Relaxed structures: PtAl2

Superlattices of PtAl2 and NiAl2 were built with (110) interfaces. Each has n planes of Pt and then n of Ni, and n was varied. Each stands free: its atoms and lattice relaxed, so the two kinds of layer share one in-plane lattice. The two pure crystals are given unstrained, in the same structure.

NiPtAl4 (P4/mmm), 1 + 1 superlattice, relaxed in r2SCAN (VASP):
{"group": "P4/mmm", "cell": {"a": 4.057, "c": 5.839}, "sites": [["Al", "4i", 0, 0.5, 0.2355], ["Ni", "1a", 0, 0, 0], ["Pt", "1d", 0.5, 0.5, 0.5]]}

NiPtAl4 (P4/mmm), 1 + 1 superlattice, relaxed in PBEsol (VASP):
{"group": "P4/mmm", "cell": {"a": 4.058, "c": 5.829}, "sites": [["Al", "4i", 0, 0.5, 0.2361], ["Ni", "1a", 0, 0, 0], ["Pt", "1d", 0.5, 0.5, 0.5]]}

NiPtAl4 (P4/mmm), 1 + 1 superlattice, relaxed in LDA (Quantum ESPRESSO):
{"group": "P4/mmm", "cell": {"a": 4.019, "c": 5.787}, "sites": [["Al", "4i", 0, 0.5, 0.2352], ["Ni", "1a", 0, 0, 0], ["Pt", "1d", 0.5, 0.5, 0.5]]}

NiPtAl4 (P4/mmm), 1 + 1 superlattice, relaxed in SCAN+rVV10 (VASP):
{"group": "P4/mmm", "cell": {"a": 4.048, "c": 5.752}, "sites": [["Al", "4i", 0, 0.5, 0.2375], ["Ni", "1a", 0, 0, 0], ["Pt", "1d", 0.5, 0.5, 0.5]]}

NiPtAl4 (P4/mmm), 1 + 1 superlattice, relaxed in HSE06 (VASP):
{"group": "P4/mmm", "cell": {"a": 4.068, "c": 5.818}, "sites": [["Al", "4i", 0, 0.5, 0.2365], ["Ni", "1a", 0, 0, 0], ["Pt", "1d", 0.5, 0.5, 0.5]]}

NiPtAl4 (Pmmn), 2 + 2 superlattice, relaxed in PBEsol (VASP):
{"group": "Pmmn", "origin": 2, "cell": {"a": 4.073, "b": 5.774, "c": 8.16}, "sites": [["Al", "4e", 0.25, 0.0099, 0.3653], ["Al", "4e", 0.25, 0.5082, 0.8835], ["Ni", "2a", 0.25, 0.25, 0.1212], ["Pt", "2a", 0.25, 0.25, 0.6277]]}

NiPtAl4 (Pmmn), 2 + 2 superlattice, relaxed in SCAN+rVV10 (VASP):
{"group": "Pmmn", "origin": 2, "cell": {"a": 4.054, "b": 5.734, "c": 8.107}, "sites": [["Al", "4e", 0.25, 0.0086, 0.3666], ["Al", "4e", 0.25, 0.5077, 0.8839], ["Ni", "2a", 0.25, 0.25, 0.1239], ["Pt", "2a", 0.25, 0.25, 0.6285]]}

NiAl2 (Fm-3m), relaxed in LDA (Quantum ESPRESSO):
{"group": "Fm-3m", "cell": {"a": 5.577}, "sites": [["Al", "8c", 0.25, 0.25, 0.25], ["Ni", "4a", 0, 0, 0]]}

NiAl2 (Fm-3m), relaxed in SCAN+rVV10 (VASP):
{"group": "Fm-3m", "cell": {"a": 5.597}, "sites": [["Al", "8c", 0.25, 0.25, 0.25], ["Ni", "4a", 0, 0, 0]]}
